Relaxed structures: Sr2SeH2

In Sr2SeH2, every Sr atom was replaced by Ca or Ba. Each began in the structure of Sr2SeH2, and the atoms and the lattice relaxed within its symmetry.

Sr2SeH2 (P-3m1), relaxed in PBEsol (Quantum ESPRESSO):
{"group": "P-3m1", "cell": {"a": 4.248, "c": 6.958}, "sites": [["H", "2d", "1/3", "2/3", 0.6183], ["Se", "1a", 0, 0, 0], ["Sr", "2d", "1/3", "2/3", 0.2615]]}

Sr2SeH2 (P-3m1), relaxed in r2SCAN (VASP):
{"group": "P-3m1", "cell": {"a": 4.307, "c": 7.046}, "sites": [["H", "2d", "1/3", "2/3", 0.6172], ["Se", "1a", 0, 0, 0], ["Sr", "2d", "1/3", "2/3", 0.2611]]}

Sr2SeH2 (P-3m1), relaxed in LDA (VASP):
{"group": "P-3m1", "cell": {"a": 4.204, "c": 6.896}, "sites": [["H", "2d", "1/3", "2/3", 0.6189], ["Se", "1a", 0, 0, 0], ["Sr", "2d", "1/3", "2/3", 0.2619]]}

Sr2SeH2 (P-3m1), relaxed in BEEF-vdW (VASP):
{"group": "P-3m1", "cell": {"a": 4.35, "c": 7.112}, "sites": [["H", "2d", "1/3", "2/3", 0.6163], ["Se", "1a", 0, 0, 0], ["Sr", "2d", "1/3", "2/3", 0.2615]]}

Sr2SeH2 (P-3m1), relaxed in r2SCAN+D4 (VASP):
{"group": "P-3m1", "cell": {"a": 4.287, "c": 7.033}, "sites": [["H", "2d", "1/3", "2/3", 0.617], ["Se", "1a", 0, 0, 0], ["Sr", "2d", "1/3", "2/3", 0.2616]]}

Sr2SeH2 (P-3m1), relaxed in PBE0-1/3 (VASP):
{"group": "P-3m1", "cell": {"a": 4.297, "c": 7.029}, "sites": [["H", "2d", "1/3", "2/3", 0.617], ["Se", "1a", 0, 0, 0], ["Sr", "2d", "1/3", "2/3", 0.2607]]}

Sr2SeH2 (P-3m1), relaxed in optB88-vdW (SIESTA):
{"group": "P-3m1", "cell": {"a": 4.3, "c": 7.045}, "sites": [["H", "2d", "1/3", "2/3", 0.6177], ["Se", "1a", 0, 0, 0], ["Sr", "2d", "1/3", "2/3", 0.2622]]}

Ca2SeH2 (P-3m1), relaxed in PBEsol (Quantum ESPRESSO):
{"group": "P-3m1", "cell": {"a": 3.991, "c": 6.525}, "sites": [["Ca", "2d", "1/3", "2/3", 0.2656], ["H", "2d", "1/3", "2/3", 0.6169], ["Se", "1a", 0, 0, 0]]}

Ca2SeH2 (P-3m1), relaxed in r2SCAN (VASP):
{"group": "P-3m1", "cell": {"a": 4.046, "c": 6.599}, "sites": [["Ca", "2d", "1/3", "2/3", 0.2652], ["H", "2d", "1/3", "2/3", 0.6154], ["Se", "1a", 0, 0, 0]]}

Ca2SeH2 (P-3m1), relaxed in LDA (VASP):
{"group": "P-3m1", "cell": {"a": 3.944, "c": 6.459}, "sites": [["Ca", "2d", "1/3", "2/3", 0.266], ["H", "2d", "1/3", "2/3", 0.6176], ["Se", "1a", 0, 0, 0]]}

Ca2SeH2 (P-3m1), relaxed in BEEF-vdW (VASP):
{"group": "P-3m1", "cell": {"a": 4.093, "c": 6.653}, "sites": [["Ca", "2d", "1/3", "2/3", 0.2657], ["H", "2d", "1/3", "2/3", 0.6141], ["Se", "1a", 0, 0, 0]]}

Ca2SeH2 (P-3m1), relaxed in r2SCAN+D4 (VASP):
{"group": "P-3m1", "cell": {"a": 4.032, "c": 6.583}, "sites": [["Ca", "2d", "1/3", "2/3", 0.2655], ["H", "2d", "1/3", "2/3", 0.6154], ["Se", "1a", 0, 0, 0]]}

Ca2SeH2 (P-3m1), relaxed in PBE0-1/3 (VASP):
{"group": "P-3m1", "cell": {"a": 4.044, "c": 6.59}, "sites": [["Ca", "2d", "1/3", "2/3", 0.2648], ["H", "2d", "1/3", "2/3", 0.6153], ["Se", "1a", 0, 0, 0]]}

Ca2SeH2 (P-3m1), relaxed in optB88-vdW (SIESTA):
{"group": "P-3m1", "cell": {"a": 4.041, "c": 6.59}, "sites": [["Ca", "2d", "1/3", "2/3", 0.2667], ["H", "2d", "1/3", "2/3", 0.6156], ["Se", "1a", 0, 0, 0]]}

Ba2SeH2 (P-3m1), relaxed in LDA (VASP):
{"group": "P-3m1", "cell": {"a": 4.477, "c": 7.335}, "sites": [["Ba", "2d", "1/3", "2/3", 0.2593], ["H", "2d", "1/3", "2/3", 0.6214], ["Se", "1a", 0, 0, 0]]}

Ba2SeH2 (P-3m1), relaxed in BEEF-vdW (VASP):
{"group": "P-3m1", "cell": {"a": 4.626, "c": 7.58}, "sites": [["Ba", "2d", "1/3", "2/3", 0.2584], ["H", "2d", "1/3", "2/3", 0.6186], ["Se", "1a", 0, 0, 0]]}

Ba2SeH2 (P-3m1), relaxed in r2SCAN+D4 (VASP):
{"group": "P-3m1", "cell": {"a": 4.569, "c": 7.498}, "sites": [["Ba", "2d", "1/3", "2/3", 0.2587], ["H", "2d", "1/3", "2/3", 0.6193], ["Se", "1a", 0, 0, 0]]}

Ba2SeH2 (P-3m1), relaxed in PBE0-1/3 (VASP):
{"group": "P-3m1", "cell": {"a": 4.575, "c": 7.485}, "sites": [["Ba", "2d", "1/3", "2/3", 0.2577], ["H", "2d", "1/3", "2/3", 0.6191], ["Se", "1a", 0, 0, 0]]}

Ba2SeH2 (P-3m1), relaxed in optB88-vdW (SIESTA):
{"group": "P-3m1", "cell": {"a": 4.583, "c": 7.507}, "sites": [["Ba", "2d", "1/3", "2/3", 0.2591], ["H", "2d", "1/3", "2/3", 0.6201], ["Se", "1a", 0, 0, 0]]}

Ba2SeH2 (P-3m1), held on the lattice of Sr2SeH2, relaxed in HSE06 (VASP):
{"group": "P-3m1", "cell": {"a": 4.304, "c": 7.032}, "sites": [["Ba", "2d", "1/3", "2/3", 0.2654], ["H", "2d", "1/3", "2/3", 0.6261], ["Se", "1a", 0, 0, 0]]}

Ba2SeH2 (P-3m1), held on the lattice of Sr2SeH2, relaxed in PBEsol (Quantum ESPRESSO):
{"group": "P-3m1", "cell": {"a": 4.248, "c": 6.958}, "sites": [["Ba", "2d", "1/3", "2/3", 0.2678], ["H", "2d", "1/3", "2/3", 0.6299], ["Se", "1a", 0, 0, 0]]}

Ba2SeH2 (P-3m1), held on the lattice of Sr2SeH2, relaxed in r2SCAN (VASP):
{"group": "P-3m1", "cell": {"a": 4.307, "c": 7.047}, "sites": [["Ba", "2d", "1/3", "2/3", 0.2663], ["H", "2d", "1/3", "2/3", 0.6265], ["Se", "1a", 0, 0, 0]]}

Ba2SeH2 (P-3m1), held on the lattice of Sr2SeH2, relaxed in LDA (VASP):
{"group": "P-3m1", "cell": {"a": 4.205, "c": 6.896}, "sites": [["Ba", "2d", "1/3", "2/3", 0.269], ["H", "2d", "1/3", "2/3", 0.6317], ["Se", "1a", 0, 0, 0]]}

Ba2SeH2 (P-3m1), held on the lattice of Sr2SeH2, relaxed in BEEF-vdW (VASP):
{"group": "P-3m1", "cell": {"a": 4.35, "c": 7.112}, "sites": [["Ba", "2d", "1/3", "2/3", 0.2654], ["H", "2d", "1/3", "2/3", 0.6251], ["Se", "1a", 0, 0, 0]]}

Ba2SeH2 (P-3m1), held on the lattice of Sr2SeH2, relaxed in r2SCAN+D4 (VASP):
{"group": "P-3m1", "cell": {"a": 4.287, "c": 7.033}, "sites": [["Ba", "2d", "1/3", "2/3", 0.267], ["H", "2d", "1/3", "2/3", 0.6266], ["Se", "1a", 0, 0, 0]]}

Ba2SeH2 (P-3m1), held on the lattice of Sr2SeH2, relaxed in PBE0-1/3 (VASP):
{"group": "P-3m1", "cell": {"a": 4.3, "c": 7.02}, "sites": [["Ba", "2d", "1/3", "2/3", 0.2652], ["H", "2d", "1/3", "2/3", 0.6262], ["Se", "1a", 0, 0, 0]]}

Ba2SeH2 (P-3m1), held on the lattice of Sr2SeH2, relaxed in optB88-vdW (SIESTA):
{"group": "P-3m1", "cell": {"a": 4.3, "c": 7.045}, "sites": [["Ba", "2d", "1/3", "2/3", 0.2672], ["H", "2d", "1/3", "2/3", 0.6272], ["Se", "1a", 0, 0, 0]]}
